Relaxed structures: CuGaW2O8

The amount of N in CuGaW2O8 was varied, by putting it in place of one O atom (site 3 of 4) in cells of 48, 24 and 12 atoms. In each cell the atoms and the lattice relaxed.

CuGaW2O8 (P2), relaxed in r2SCAN:
{"group": "P2", "cell": {"a": 4.61, "b": 5.649, "c": 4.926, "beta": 90.6}, "sites": [["Cu", "1d", 0.5, 0.6758, 0.5], ["Ga", "1c", 0.5, 0.3368, 0], ["O", "2e", 0.2062, 0.8955, 0.683], ["O", "2e", 0.2348, 0.1176, 0.1789], ["O", "2e", 0.259, 0.3696, 0.667], ["O", "2e", 0.2623, 0.6142, 0.1424], ["W", "1a", 0, 0.8176, 0], ["W", "1b", 0, 0.1759, 0.5]]}

N substituting for O (site 3 of 4) in CuGaW2O8 (P2), 3.12% N, spin-polarized, relaxed in r2SCAN:
48
Lattice="4.5394 5.6415 4.8845 -4.5511 5.6952 -4.9352 -4.6693 5.6508 4.9027" pbc="T T T"
W -4.604 6.681 -2.485
O -3.631 5.094 -1.574
O -3.423 7.755 -1.64
O -1.076 6.34 -0.894
O -1.218 3.479 -0.74
O -5.796 9.173 -0.723
O -1.219 9.164 -0.713
Ga -2.308 7.559 -0.024
W -4.574 10.321 -0.033
O -3.401 9.149 0.692
O -8.172 11.991 0.845
O -3.551 11.999 0.805
O -3.544 6.338 0.868
O -0.987 5.071 1.538
O -0.986 10.736 1.513
O -5.566 10.76 1.513
O -1.219 2.086 1.622
O -5.821 7.77 1.61
O -1.21 7.758 1.609
W -0.054 6.631 2.419
W -4.658 6.668 2.448
Cu -6.937 9.502 2.429
Cu -2.349 9.492 2.429
W -4.716 12.405 2.39
Cu -2.325 3.81 2.46
O 1.138 7.721 3.241
O -3.461 13.456 3.244
O 0.943 5.023 3.323
O -3.712 5.062 3.347
O -3.444 7.725 3.277
O -3.689 10.696 3.352
O -1.126 6.293 3.99
O 3.467 6.313 3.996
O -1.142 11.981 3.979
O -1.261 9.164 4.139
W -4.668 10.283 4.85
Ga -2.392 13.216 4.843
Ga 2.209 7.542 4.874
Ga -2.347 7.557 4.923
W -0.056 10.292 4.862
W -4.661 15.953 4.86
O -3.517 9.118 5.596
O 1.143 9.147 5.571
O -3.47 14.81 5.584
O -3.608 11.968 5.752
O -1.036 10.746 6.413
N -1.298 7.82 6.547
Cu -2.355 9.386 7.323

N substituting for O (site 3 of 4) in CuGaW2O8 (P2), 3.12% N, spin-polarized, relaxed in PBEsol:
48
Lattice="4.5349 5.6323 4.8838 -4.5346 5.673 -4.9309 -4.6529 5.6318 4.9023" pbc="T T T"
W -4.581 6.647 -2.483
O -3.607 5.071 -1.583
O -3.402 7.738 -1.644
O -1.061 6.318 -0.887
O -1.217 3.475 -0.749
O -5.778 9.144 -0.725
O -1.208 9.141 -0.716
Ga -2.295 7.548 -0.021
W -4.558 10.303 -0.031
O -3.381 9.125 0.7
O -8.145 11.946 0.843
O -3.535 11.956 0.807
O -3.532 6.311 0.863
O -0.992 5.051 1.545
O -5.554 10.721 1.526
O -0.985 10.703 1.524
O -1.223 2.088 1.632
O -5.804 7.747 1.622
O -1.204 7.741 1.619
W -4.632 6.633 2.449
W -0.042 6.599 2.419
Cu -2.334 9.448 2.43
Cu -6.914 9.452 2.431
W -4.686 12.356 2.396
Cu -2.32 3.784 2.458
O 1.149 7.706 3.236
O -3.437 13.421 3.244
O -3.683 5.037 3.335
O 0.955 5.005 3.314
O -3.422 7.706 3.274
O -3.66 10.661 3.34
O -1.111 6.268 3.999
O 3.474 6.292 4.008
O -1.12 11.943 3.991
O -1.254 9.145 4.132
W -4.65 10.266 4.848
Ga -2.368 13.188 4.85
Ga -2.328 7.545 4.925
Ga 2.213 7.534 4.876
W -0.051 10.281 4.861
W -4.639 15.923 4.863
O -3.501 9.095 5.6
O 1.15 9.13 5.576
O -3.442 14.776 5.594
O -3.591 11.927 5.746
O -1.035 10.711 6.423
N -1.293 7.806 6.551
Cu -2.334 9.346 7.32

N substituting for O (site 3 of 4) in CuGaW2O8 (P2), 6.25% N, spin-polarized, relaxed in r2SCAN:
24
Lattice="-4.5296 0.0378 -4.8967 4.6627 0.0629 -4.9293 4.5814 -5.6754 0.0407" pbc="T T T"
O 1.34 -2.088 -9.085
O -0.832 -0.485 -8.3
O 3.5 -3.483 -8.166
W 4.645 -4.623 -7.35
Cu 2.388 -1.78 -7.352
O 5.845 -3.562 -6.504
O 1.27 -3.513 -6.464
O 1.026 -0.547 -6.468
O 3.57 -4.966 -5.779
O 3.476 -2.093 -5.662
O -1.149 -2.122 -5.565
W 4.713 -0.972 -4.973
Ga 2.356 -3.721 -4.859
Ga 6.938 -3.748 -4.897
W 0.071 -0.962 -4.898
O 1.237 -2.116 -4.167
O 1.111 -4.99 -3.983
O 5.697 -4.967 -4.028
O -0.909 -0.526 -3.346
N 3.417 -3.437 -3.217
W 4.552 -4.564 -2.453
Cu 2.382 -1.898 -2.446
O 1.047 -0.655 -1.551
O 3.544 -5.015 -0.839

N substituting for O (site 3 of 4) in CuGaW2O8 (P2), 6.25% N, spin-polarized, relaxed in PBEsol:
24
Lattice="-4.5253 0.0322 -4.9008 4.6473 0.0595 -4.9232 4.5702 -5.6535 0.0407" pbc="T T T"
O 1.327 -2.086 -9.08
O -0.853 -0.498 -8.291
O 3.477 -3.47 -8.155
W 4.634 -4.621 -7.351
Cu 2.368 -1.796 -7.346
O 1.269 -3.499 -6.475
O 5.83 -3.545 -6.508
O 1.03 -0.553 -6.478
O 3.561 -4.962 -5.77
O 3.459 -2.092 -5.659
O -1.159 -2.119 -5.573
W 4.693 -0.959 -4.967
Ga 2.354 -3.697 -4.854
Ga 6.92 -3.723 -4.892
W 0.057 -0.947 -4.9
O 1.229 -2.108 -4.17
O 1.1 -4.98 -3.994
O 5.675 -4.955 -4.029
O -0.924 -0.533 -3.335
N 3.398 -3.425 -3.207
Cu 2.377 -1.903 -2.45
W 4.547 -4.56 -2.447
O 1.046 -0.652 -1.563
O 3.541 -5.001 -0.831

N substituting for O (site 3 of 4) in CuGaW2O8 (P2), 12.5% N, spin-polarized, relaxed in r2SCAN:
12
Lattice="-4.6129 -0.1274 0.0505 0.1042 0.1327 -4.8726 -0.1547 -5.8262 0.1472" pbc="T T T"
Ga -2.393 -3.955 -4.666
O -3.361 -2.201 -4.032
O -3.601 -5.18 -3.825
O -0.858 -0.437 -3.362
N -1.274 -3.507 -3.115
Cu -2.278 -1.993 -2.369
W -0.166 -4.673 -2.337
O -3.55 -0.759 -1.485
O -3.531 -3.814 -1.383
O -1.173 -5.152 -0.748
O -1.212 -2.097 -0.741
W -4.583 -1.158 0.016

N substituting for O (site 3 of 4) in CuGaW2O8 (P2), 12.5% N, spin-polarized, relaxed in PBEsol:
12
Lattice="-4.5833 -0.0817 0.036 0.0872 0.1101 -4.8908 -0.0982 -5.738 0.1238" pbc="T T T"
Ga -2.294 -3.812 -4.734
O -3.339 -2.133 -4.062
O -3.543 -5.065 -3.894
O -0.891 -0.459 -3.37
N -1.239 -3.439 -3.124
W -0.105 -4.623 -2.379
Cu -2.252 -1.958 -2.382
O -3.541 -0.733 -1.527
O -3.457 -3.713 -1.427
O -1.116 -5.095 -0.774
O -1.224 -2.139 -0.712
W -4.565 -1.09 0
